Relaxed structures: BiSbSTe2

Sheets with different numbers of (0001) layers were taken from layered BiSbSTe2, stacked as in the bulk. Indices refer to the conventional cell of the ordered crystal (R3m). Each sheet stands free in vacuum, and its atoms and in-plane lattice relaxed.

BiSbSTe2 (R3m), relaxed in PBE+D3(BJ) (GPAW):
{"group": "R3m", "cell": {"a": 4.205, "c": 28.777}, "sites": [["Bi", "3a", 0, 0, 0.407], ["S", "3a", 0, 0, 0.7882], ["Sb", "3a", 0, 0, 0.5976], ["Te", "3a", 0, 0, 0.0025], ["Te", "3a", 0, 0, 0.2048]]}
